Relaxed structures: PtNiSi

Biaxial strain was applied to PtNiSi in the (110) plane. Positive strain is tensile. The atoms and the rest of the lattice relaxed, so that the only stress is the imposed one.

PtNiSi (F-43m), relaxed in PBEsol (Quantum ESPRESSO):
{"group": "F-43m", "cell": {"a": 5.478}, "sites": [["Ni", "4c", 0.25, 0.25, 0.25], ["Pt", "4d", 0.25, 0.25, 0.75], ["Si", "4a", 0, 0, 0]]}

PtNiSi (F-43m), -3% biaxial strain in the (110) plane, relaxed in PBEsol (Quantum ESPRESSO):
{"group": "Imm2", "cell": {"a": 3.757, "b": 4.012, "c": 5.314}, "sites": [["Ni", "2b", 0, 0.5, 0.2474], ["Pt", "2b", 0, 0.5, 0.756], ["Si", "2a", 0, 0, 0.9967]]}

PtNiSi (F-43m), -1.5% biaxial strain in the (110) plane, relaxed in PBEsol (Quantum ESPRESSO):
{"group": "Imm2", "cell": {"a": 3.815, "b": 3.945, "c": 5.396}, "sites": [["Ni", "2b", 0, 0.5, 0.2486], ["Pt", "2b", 0, 0.5, 0.753], ["Si", "2a", 0, 0, 0.9984]]}

PtNiSi (F-43m), +1.5% biaxial strain in the (110) plane, relaxed in PBEsol (Quantum ESPRESSO):
{"group": "Imm2", "cell": {"a": 3.801, "b": 3.932, "c": 5.56}, "sites": [["Ni", "2b", 0, 0.5, 0.2483], ["Pt", "2b", 0, 0.5, 0.7532], ["Si", "2a", 0, 0, 0.9986]]}

PtNiSi (F-43m), +3% biaxial strain in the (110) plane, relaxed in PBEsol (Quantum ESPRESSO):
{"group": "Imm2", "cell": {"a": 3.716, "b": 3.99, "c": 5.642}, "sites": [["Ni", "2b", 0, 0.5, 0.2457], ["Pt", "2b", 0, 0.5, 0.757], ["Si", "2a", 0, 0, 0.9974]]}

PtNiSi (F-43m), +3% biaxial strain in the (110) plane, other dimensions held, relaxed in PBEsol (Quantum ESPRESSO):
{"group": "Imm2", "cell": {"a": 3.873, "b": 3.99, "c": 5.642}, "sites": [["Ni", "2b", 0, 0.5, 0.2488], ["Pt", "2b", 0, 0.5, 0.7525], ["Si", "2a", 0, 0, 0.9988]]}
